Zr3In4 (P4/mbm)

This crystal was modelled from Hf3In4 (P4/mbm) by replacing Hf by Zr.

r2SCAN: meta-GGA DFT (VASP), gave the structure
PBEsol: plane-wave DFT (VASP), relaxed for itself
PET-MAD-S 1.6: machine-learned potential, relaxed for itself

Computing times, on virtual CPUs of a shared Intel Xeon server
Method | k-points | One run
r2SCAN (VASP) | 3×3×10 | not given
r2SCAN (GPAW) | 3×3×10 | 18 min on 8 CPUs
PBEsol (VASP) | 3×3×10 | not given
PET-MAD-S 1.6 | n/a | under 1 s on 1 CPU
One run is the wall time to compute the 14-atom cell from scratch, at fixed geometry with those k-points, plus any analysis of its bands, orbitals and charges, which differs between methods.

The density of states is a broadened average over interpolated bands, and can be 20% or more from the value at the Fermi level itself.

The crystal is tetragonal (P4/mbm). Its primitive cell in fractional coordinates:
a, b, c = 10.212, 10.212, 3.196 Å; α, β, γ = 90°, 90°, 90°
In 0.0389 0.2043 0.5
In 0.9611 0.7957 0.5
In 0.7957 0.0389 0.5
In 0.2043 0.9611 0.5
In 0.5389 0.2957 0.5
In 0.4611 0.7043 0.5
In 0.2957 0.4611 0.5
In 0.7043 0.5389 0.5
Zr 0 0.5 0.5
Zr 0.5 0 0.5
Zr 0.1997 0.6997 0
Zr 0.8003 0.3003 0
Zr 0.3003 0.1997 0
Zr 0.6997 0.8003 0

Formation energy (eV/atom): r2SCAN gives −0.244, PBEsol gives −0.194, PET-MAD-S 1.6 gives −0.258
Volume per atom (Å³): r2SCAN gives 23.81, PBEsol gives 23.09, PET-MAD-S 1.6 gives 23.57
Bulk modulus (GPa): PET-MAD-S 1.6 gives 82
Density of states within 0.4 eV of E_F (states/eV per atom): r2SCAN gives 0.65, PBEsol gives 0.71

It has no band gap in r2SCAN, and the states at the Fermi level are mainly Zr d.

At 0 K, PET-MAD-S 1.6 finds no imaginary vibration in a supercell of 56 atoms.